Relaxed structures: HfPtGe

The crystal structure of HfPtGe was changed from Pnma to P63mc or P-62m. The composition was held, and the atoms and the lattice relaxed within each structure's symmetry.

HfPtGe (Pnma), relaxed in r2SCAN (VASP):
{"group": "Pnma", "cell": {"a": 6.62, "b": 3.961, "c": 7.656}, "sites": [["Ge", "4c", 0.2499, 0.75, 0.621], ["Hf", "4c", 0.0288, 0.25, 0.8168], ["Pt", "4c", 0.1441, 0.25, 0.4348]]}

HfPtGe (Pnma), relaxed in PBEsol (VASP):
{"group": "Pnma", "cell": {"a": 6.569, "b": 3.945, "c": 7.629}, "sites": [["Ge", "4c", 0.25, 0.75, 0.6216], ["Hf", "4c", 0.0295, 0.25, 0.8167], ["Pt", "4c", 0.1439, 0.25, 0.4361]]}

HfPtGe (Pnma), relaxed in vdW-DF2 (VASP):
{"group": "Pnma", "cell": {"a": 6.812, "b": 4.095, "c": 7.936}, "sites": [["Ge", "4c", 0.2415, 0.25, 0.1183], ["Hf", "4c", 0.0323, 0.25, 0.8121], ["Pt", "4c", 0.1459, 0.25, 0.4327]]}

HfPtGe (Pnma), relaxed in SCAN (VASP):
{"group": "Pnma", "cell": {"a": 6.563, "b": 3.944, "c": 7.556}, "sites": [["Ge", "4c", 0.2465, 0.75, 0.6195], ["Hf", "4c", 0.0264, 0.25, 0.8169], ["Pt", "4c", 0.146, 0.25, 0.4344]]}

HfPtGe (P63mc), relaxed in PBEsol (VASP):
{"group": "P6_3mc", "cell": {"a": 4.264, "c": 6.575}, "sites": [["Ge", "2b", "1/3", "2/3", 0.7701], ["Hf", "2a", 0, 0, 0.4984], ["Pt", "2b", "1/3", "2/3", 0.1707]]}

HfPtGe (P-62m), relaxed in PBEsol (VASP):
{"group": "P-62m", "cell": {"a": 6.679, "c": 3.861}, "sites": [["Ge", "1a", 0, 0, 0], ["Ge", "2d", "1/3", "2/3", 0.5], ["Hf", "3f", 0, 0.4134, 0], ["Pt", "3g", 0, 0.7386, 0.5]]}

HfPtGe (P-62m), relaxed in vdW-DF2 (VASP):
{"group": "P-62m", "cell": {"a": 7.061, "c": 3.893}, "sites": [["Ge", "1a", 0, 0, 0], ["Ge", "2d", "1/3", "2/3", 0.5], ["Hf", "3f", 0, 0.4061, 0], ["Pt", "3g", 0, 0.7248, 0.5]]}

HfPtGe (P-62m), relaxed in SCAN (VASP):
{"group": "P-62m", "cell": {"a": 6.645, "c": 3.864}, "sites": [["Ge", "1a", 0, 0, 0], ["Ge", "2d", "1/3", "2/3", 0.5], ["Hf", "3f", 0, 0.4144, 0], ["Pt", "3g", 0, 0.7354, 0.5]]}
